Relaxed structures: ZrTiN2

Hydrostatic pressure was applied to ZrTiN2. The atoms and the lattice relaxed at each pressure.

ZrTiN2 (P4/mmm), at 1.5 GPa, relaxed in PBEsol (VASP):
{"group": "P4/mmm", "cell": {"a": 3.117, "c": 4.387}, "sites": [["N", "1b", 0, 0, 0.5], ["N", "1c", 0.5, 0.5, 0], ["Ti", "1d", 0.5, 0.5, 0.5], ["Zr", "1a", 0, 0, 0]]}

ZrTiN2 (P4/mmm), at 1.5 GPa, relaxed in PBE (Quantum ESPRESSO):
{"group": "P4/mmm", "cell": {"a": 3.144, "c": 4.427}, "sites": [["N", "1b", 0, 0, 0.5], ["N", "1c", 0.5, 0.5, 0], ["Ti", "1d", 0.5, 0.5, 0.5], ["Zr", "1a", 0, 0, 0]]}

ZrTiN2 (P4/mmm), at 1.5 GPa, relaxed in r2SCAN (VASP):
{"group": "P4/mmm", "cell": {"a": 3.14, "c": 4.421}, "sites": [["N", "1b", 0, 0, 0.5], ["N", "1c", 0.5, 0.5, 0], ["Ti", "1d", 0.5, 0.5, 0.5], ["Zr", "1a", 0, 0, 0]]}

ZrTiN2 (P4/mmm), at 3 GPa, relaxed in PBEsol (VASP):
{"group": "P4/mmm", "cell": {"a": 3.111, "c": 4.379}, "sites": [["N", "1b", 0, 0, 0.5], ["N", "1c", 0.5, 0.5, 0], ["Ti", "1d", 0.5, 0.5, 0.5], ["Zr", "1a", 0, 0, 0]]}

ZrTiN2 (P4/mmm), at 3 GPa, relaxed in PBE (Quantum ESPRESSO):
{"group": "P4/mmm", "cell": {"a": 3.138, "c": 4.419}, "sites": [["N", "1b", 0, 0, 0.5], ["N", "1c", 0.5, 0.5, 0], ["Ti", "1d", 0.5, 0.5, 0.5], ["Zr", "1a", 0, 0, 0]]}

ZrTiN2 (P4/mmm), at 3 GPa, relaxed in r2SCAN (VASP):
{"group": "P4/mmm", "cell": {"a": 3.134, "c": 4.413}, "sites": [["N", "1b", 0, 0, 0.5], ["N", "1c", 0.5, 0.5, 0], ["Ti", "1d", 0.5, 0.5, 0.5], ["Zr", "1a", 0, 0, 0]]}

ZrTiN2 (P4/mmm), at 6 GPa, relaxed in PBEsol (VASP):
{"group": "P4/mmm", "cell": {"a": 3.101, "c": 4.364}, "sites": [["N", "1b", 0, 0, 0.5], ["N", "1c", 0.5, 0.5, 0], ["Ti", "1d", 0.5, 0.5, 0.5], ["Zr", "1a", 0, 0, 0]]}

ZrTiN2 (P4/mmm), at 6 GPa, relaxed in PBE (Quantum ESPRESSO):
{"group": "P4/mmm", "cell": {"a": 3.126, "c": 4.403}, "sites": [["N", "1b", 0, 0, 0.5], ["N", "1c", 0.5, 0.5, 0], ["Ti", "1d", 0.5, 0.5, 0.5], ["Zr", "1a", 0, 0, 0]]}

ZrTiN2 (P4/mmm), at 6 GPa, relaxed in r2SCAN (VASP):
{"group": "P4/mmm", "cell": {"a": 3.123, "c": 4.398}, "sites": [["N", "1b", 0, 0, 0.5], ["N", "1c", 0.5, 0.5, 0], ["Ti", "1d", 0.5, 0.5, 0.5], ["Zr", "1a", 0, 0, 0]]}
